Hf6Ni16Sn6Ge (Fm-3m)

The starting structure is that of Zr6Co16Ge7 (Fm-3m), with Co replaced by Ni, the Ge on one of its sites replaced by Sn, and Zr replaced by Hf.

Method
VASP relaxed the atoms and the lattice in PBE, with PBE PAW potentials (Ni_pv, Ge_d, Sn_d, Hf_pv), a 520 eV cutoff, Gaussian smearing of 0.1 eV and 4×4×4 k-points along the computed cell's own vectors. The spins are collinear and spin–orbit coupling is left out, so no moment has an orbital part. An atom's moment is the part within a sphere round it, so the atoms' moments needn't add up to the cell's.

Computing times, on virtual CPUs of a shared Intel Xeon server
Method | k-points | Work | Runs | Total CPU time
PBE (VASP) | 4×4×4 | 1 cell of 29 atoms, relaxed | 3 | 3 h
A total includes any relaxation, mostly from another method's geometry, and further runs for band edges, spin states, other properties or references, whose cells and meshes can differ.

The PBE formation energy is against the pure elements, each relaxed by the same method, and has no fitted corrections. In a test on known compounds, such values lay typically 0.05 eV per atom from measured enthalpies, and over 0.18 in one case of ten. It doesn't show whether the crystal is stable against other compounds.

Results
Net spin moment of the 29-atom cell: PBE gives 0.00 μB
Formation energy: PBE gives −0.384 eV/atom
Volume: PBE gives 15.03 Å³ per atom

In PBE the state given has no atom with a moment of 0.1 μB or more, and no gap or one of under 0.1 eV. Its spins started with sizes of 1.5 μB on Ni. The crystal was relaxed from a start with parallel spins. No antiparallel start was tried, and one might keep its moments. The relaxation kept the symmetry of the atoms and their starting spins. Any distortions of under 0.02 Å were then averaged out.

Structure
The crystal is cubic (Fm-3m). Its 29-atom cell in fractional coordinates:
a, b, c = 8.511, 8.511, 8.511 Å; α, β, γ = 60°, 60°, 60°
Ni 0.1152 0.1152 0.6543
Ni 0.666 0.002 0.666
Ni 0.3457 0.8848 0.8848
Ni 0.998 0.334 0.334
Ni 0.002 0.666 0.666
Ni 0.334 0.334 0.998
Ni 0.666 0.666 0.002
Ni 0.6543 0.1152 0.1152
Ni 0.666 0.666 0.666
Ni 0.8848 0.8848 0.3457
Ni 0.1152 0.1152 0.1152
Ni 0.8848 0.3457 0.8848
Ni 0.8848 0.8848 0.8848
Ni 0.334 0.334 0.334
Ni 0.1152 0.6543 0.1152
Ni 0.334 0.998 0.334
Ge 0 0 0
Sn 0 0.5 0
Sn 0 0 0.5
Sn 0.5 0.5 0
Sn 0.5 0 0.5
Sn 0.5 0 0
Sn 0 0.5 0.5
Hf 0.7007 0.2993 0.2993
Hf 0.2993 0.2993 0.7007
Hf 0.2993 0.7007 0.7007
Hf 0.7007 0.7007 0.2993
Hf 0.2993 0.7007 0.2993
Hf 0.7007 0.2993 0.7007

Spin moments in μB, in the same order of atoms:
PBE: 0.00 0.00 0.00 0.00 0.00 0.00 0.00 0.00 0.00 0.00 0.00 0.00 0.00 0.00 0.00 0.00 0.00 0.00 0.00 0.00 0.00 0.00 0.00 0.00 0.00 0.00 0.00 0.00 0.00